Relaxed structures: Ba3P2O8

The amount of Sc in Ba3P2O8 was varied, by putting it in place of one Ba atom (6-fold site) in cells of 52 and 26 atoms. In each cell the atoms and the lattice relaxed.

Sc substituting for Ba (6-fold site) in Ba3P2O8 (R-3m), 8.33% Sc, spin-polarized, relaxed in HSE06 (doubtful: the cells may differ in a second way, such as a distortion that only some of them made, so their differences needn't come from the stated change):
{"group": "R-3m", "cell": {"a": 11.2, "c": 20.853}, "sites": [["Ba", "6c", 0, 0, 0.2095], ["Ba", "9e", 0, 0.5, 0], ["Ba", "18h", 0.0003, 0.5001, 0.2094], ["O", "6c", 0, 0, 0.3331], ["O", "18h", 0.0224, 0.5112, 0.3309], ["O", "18h", 0.0749, 0.1498, 0.4322], ["O", "18h", 0.088, 0.176, 0.9158], ["O", "36i", 0.0206, 0.264, 0.7665], ["P", "6c", 0, 0, 0.4067], ["P", "18h", 0, 0.5, 0.5969], ["Sc", "3a", 0, 0, 0]]}

Sc substituting for Ba (6-fold site) in Ba3P2O8 (R-3m), 8.33% Sc, spin-polarized, relaxed in PBEsol (doubtful: the cells may differ in a second way, such as a distortion that only some of them made, so their differences needn't come from the stated change):
{"group": "R-3m", "cell": {"a": 11.089, "c": 20.672}, "sites": [["Ba", "6c", 0, 0, 0.2077], ["Ba", "9e", 0, 0.5, 0], ["Ba", "18h", 0.0003, 0.5002, 0.2083], ["O", "6c", 0, 0, 0.3319], ["O", "18h", 0.0239, 0.512, 0.33], ["O", "18h", 0.0761, 0.1522, 0.4329], ["O", "18h", 0.0865, 0.1729, 0.9157], ["O", "36i", 0.0184, 0.263, 0.7674], ["P", "6c", 0, 0, 0.4067], ["P", "18h", 0, 0.5, 0.4033], ["Sc", "3a", 0, 0, 0]]}

Sc substituting for Ba (6-fold site) in Ba3P2O8 (R-3m), 8.33% Sc, spin-polarized, relaxed in r2SCAN (doubtful: the cells may differ in a second way, such as a distortion that only some of them made, so their differences needn't come from the stated change):
{"group": "R-3m", "cell": {"a": 11.18, "c": 20.811}, "sites": [["Ba", "6c", 0, 0, 0.2078], ["Ba", "9e", 0, 0.5, 0], ["Ba", "18h", 0.0003, 0.5001, 0.2085], ["O", "6c", 0, 0, 0.3329], ["O", "18h", 0.0229, 0.5114, 0.3308], ["O", "18h", 0.0752, 0.1503, 0.4326], ["O", "18h", 0.0876, 0.1752, 0.9157], ["O", "36i", 0.0202, 0.2639, 0.767], ["P", "6c", 0, 0, 0.4067], ["P", "18h", 0, 0.5, 0.4033], ["Sc", "3a", 0, 0, 0]]}

Sc substituting for Ba (6-fold site) in Ba3P2O8 (R-3m), 16.7% Sc, spin-polarized, relaxed in HSE06 (doubtful: the cells may differ in a second way, such as a distortion that only some of them made, so their differences needn't come from the stated change):
26
Lattice="-2.7543 4.7713 0.0007 2.8341 4.8173 -0.108 0.2489 -3.0391 -13.8719" pbc="T T T"
Sc 0.449 6.314 -13.964
O 0.154 4.001 -13.861
P 0.014 0.159 -12.514
O 0.095 -1.377 -12.344
O 1.307 0.824 -11.988
O -1.221 0.737 -11.753
Ba 0.076 3.252 -11.459
Ba 0.165 6.374 -9.623
O -1.378 4.034 -9.122
O 1.706 4.071 -9.099
O 0.128 1.441 -8.992
P 0.149 -0.02 -8.505
O 0.24 -0.079 -6.976
Ba 0.166 3.247 -6.973
O 0.257 6.293 -6.971
P 0.249 6.4 -5.442
O 1.749 2.377 -4.955
O -1.317 2.325 -4.846
O 0.257 4.978 -4.825
Ba 0.213 0.04 -4.325
Ba 0.206 3.327 -2.487
O 0.278 7.964 -2.194
O -1.062 5.819 -1.958
O 1.45 5.767 -1.6
P 0.161 6.606 -1.432
O -0.482 3.636 -0.086

Sc substituting for Ba (6-fold site) in Ba3P2O8 (R-3m), 16.7% Sc, spin-polarized, relaxed in r2SCAN (doubtful: the cells may differ in a second way, such as a distortion that only some of them made, so their differences needn't come from the stated change):
26
Lattice="-2.7537 4.7689 -0.0008 2.8174 4.8057 -0.1061 0.2457 -3.0351 -13.8241" pbc="T T T"
Sc 0.445 6.285 -13.916
O 0.166 3.971 -13.797
P 0.02 0.137 -12.478
O 0.095 -1.403 -12.29
O 1.321 0.804 -11.961
O -1.215 0.726 -11.718
Ba 0.072 3.229 -11.391
Ba 0.139 6.379 -9.623
O -1.391 4.046 -9.086
O 1.671 4.075 -9.08
O 0.113 1.459 -8.989
P 0.13 0 -8.48
O 0.217 6.327 -6.951
O 0.204 -0.038 -6.946
Ba 0.154 3.246 -6.949
P 0.222 6.413 -5.417
O 1.722 2.388 -4.908
O -1.324 2.347 -4.819
O 0.233 4.984 -4.811
Ba 0.201 0.056 -4.274
Ba 0.21 3.31 -2.508
O 0.268 7.94 -2.18
O -1.069 5.783 -1.936
O 1.457 5.742 -1.612
P 0.161 6.576 -1.421
O -0.476 3.597 -0.101
